Relaxed structures: CdZnTe2

Films of CdZnTe2 with (11-20) faces were cut to different thicknesses. Each has the bulk's composition, and bare surfaces. The in-plane lattice was held at the bulk's, and all atoms relaxed.

The (11-20) surface of CdZnTe2 (P3m1), 4.4 Å film, relaxed in r2SCAN (VASP):
8
Lattice="7.3937 0 0 0 7.724 0 0 0 15.2109" pbc="T T F"
Te 1.175 6.487 6.148
Te 4.657 1.244 6.411
Zn 3.524 6.77 7.201
Cd 7.279 0.946 7.297
Cd 7.279 4.808 7.914
Zn 3.524 2.908 8.01
Te 4.657 5.106 8.8
Te 1.175 2.625 9.063

The (11-20) surface of CdZnTe2 (P3m1), 6.6 Å film, relaxed in r2SCAN (VASP):
12
Lattice="7.3937 0 0 0 7.724 0 0 0 17.4219" pbc="T T F"
Te 1.112 6.263 6.218
Te 4.549 1.4 6.415
Cd 7.219 0.878 6.901
Zn 3.484 6.851 7.034
Zn 3.839 2.511 8.711
Te 1.131 2.591 8.711
Te 4.645 5.163 8.711
Cd 0.17 5.293 8.711
Zn 3.484 6.851 10.388
Cd 7.219 0.878 10.521
Te 4.549 1.4 11.007
Te 1.112 6.263 11.204

The (11-20) surface of CdZnTe2 (P3m1), 8.8 Å film, relaxed in r2SCAN (VASP):
16
Lattice="7.3937 0 0 0 7.724 0 0 0 19.6328" pbc="T T F"
Te 1.104 6.326 6.095
Te 4.545 1.359 6.457
Cd 7.203 0.853 7.028
Zn 3.428 6.836 7.085
Cd 0.087 5.237 8.473
Zn 3.793 2.537 8.677
Te 4.611 5.147 8.715
Te 1.107 2.6 8.776
Te 4.611 1.285 10.918
Te 1.107 6.462 10.856
Zn 3.793 6.399 10.956
Cd 0.087 1.375 11.16
Zn 3.428 2.974 12.547
Cd 7.203 4.715 12.604
Te 4.545 5.221 13.176
Te 1.104 2.464 13.538
